Relaxed structures: PbRu2ZrO6

One point defect at a time was put into PbRu2ZrO6: Zr vacancy; Pb vacancy. The perfect cell has 40 atoms. Its lattice was held, and the atoms relaxed.

A neutral Zr vacancy in PbRu2ZrO6 (R3), 40-atom cell, spin-polarized, relaxed in r2SCAN:
{"group": "R3", "cell": {"a": 10.978, "c": 14.048}, "sites": [["O", "9b", 0.0013, 0.7899, 0.0367], ["O", "9b", 0.0072, 0.314, 0.0325], ["O", "9b", 0.0265, 0.8588, 0.7014], ["O", "9b", 0.0528, 0.6846, 0.2214], ["O", "9b", 0.0549, 0.1785, 0.2212], ["O", "9b", 0.1242, 0.4402, 0.2164], ["O", "9b", 0.1595, 0.1514, 0.3778], ["O", "9b", 0.1785, 0.0598, 0.8584], ["Pb", "3a", 0, 0, 0.5268], ["Pb", "9b", 0.0026, 0.4958, 0.5253], ["Ru", "3a", 0, 0, 0.2909], ["Ru", "3a", 0, 0, 0.7886], ["Ru", "9b", 0.004, 0.5101, 0.7823], ["Ru", "9b", 0.1688, 0.8284, 0.6209], ["Zr", "9b", 0.1683, 0.3398, 0.3333]]}

A neutral Zr vacancy in PbRu2ZrO6 (R3), 40-atom cell, spin-polarized, relaxed in PBEsol (doubtful):
{"group": "R3", "cell": {"a": 10.923, "c": 13.892}, "sites": [["O", "9b", 0.0095, 0.3107, 0.0331], ["O", "9b", 0.0248, 0.8596, 0.6979], ["O", "9b", 0.052, 0.6867, 0.2224], ["O", "9b", 0.0525, 0.1783, 0.2216], ["O", "9b", 0.121, 0.4395, 0.2151], ["O", "9b", 0.1278, 0.6768, 0.7093], ["O", "9b", 0.1609, 0.1527, 0.3784], ["O", "9b", 0.1809, 0.0622, 0.8538], ["Pb", "3a", 0, 0, 0.5298], ["Pb", "9b", 0.0021, 0.493, 0.5249], ["Ru", "3a", 0, 0, 0.2935], ["Ru", "3a", 0, 0, 0.7857], ["Ru", "9b", 0.0049, 0.5135, 0.7819], ["Ru", "9b", 0.1667, 0.8259, 0.6202], ["Zr", "9b", 0.1638, 0.3386, 0.3348]]}

A neutral Pb vacancy in PbRu2ZrO6 (R3), 40-atom cell, spin-polarized, relaxed in r2SCAN:
{"group": "R3", "cell": {"a": 10.978, "c": 14.048}, "sites": [["O", "9b", 0.0015, 0.3221, 0.0379], ["O", "9b", 0.0021, 0.8175, 0.037], ["O", "9b", 0.022, 0.8515, 0.7074], ["O", "9b", 0.0489, 0.6743, 0.2153], ["O", "9b", 0.058, 0.1826, 0.2174], ["O", "9b", 0.1378, 0.4538, 0.2177], ["O", "9b", 0.155, 0.0389, 0.8823], ["O", "9b", 0.1699, 0.1503, 0.3669], ["Pb", "9b", 0.1688, 0.339, 0.8518], ["Ru", "3a", 0, 0, 0.2925], ["Ru", "3a", 0, 0, 0.7827], ["Ru", "9b", 0.0048, 0.4991, 0.2856], ["Ru", "9b", 0.1712, 0.8261, 0.1182], ["Zr", "3a", 0, 0, 0.9945], ["Zr", "9b", 0.1671, 0.8283, 0.3276]]}

A neutral Pb vacancy in PbRu2ZrO6 (R3), 40-atom cell, spin-polarized, relaxed in PBEsol (doubtful):
{"group": "R3", "cell": {"a": 10.923, "c": 13.892}, "sites": [["O", "9b", 0.0026, 0.322, 0.0396], ["O", "9b", 0.0232, 0.8527, 0.7088], ["O", "9b", 0.0488, 0.6728, 0.2147], ["O", "9b", 0.0578, 0.1824, 0.2156], ["O", "9b", 0.1406, 0.4563, 0.2172], ["O", "9b", 0.1483, 0.667, 0.7039], ["O", "9b", 0.1554, 0.0376, 0.8828], ["O", "9b", 0.1699, 0.1497, 0.3658], ["Pb", "9b", 0.1689, 0.8299, 0.8525], ["Ru", "3a", 0, 0, 0.2908], ["Ru", "3a", 0, 0, 0.7839], ["Ru", "9b", 0.0062, 0.4979, 0.2858], ["Ru", "9b", 0.1712, 0.8262, 0.1176], ["Zr", "3a", 0, 0, 0.9949], ["Zr", "9b", 0.1678, 0.8275, 0.3276]]}
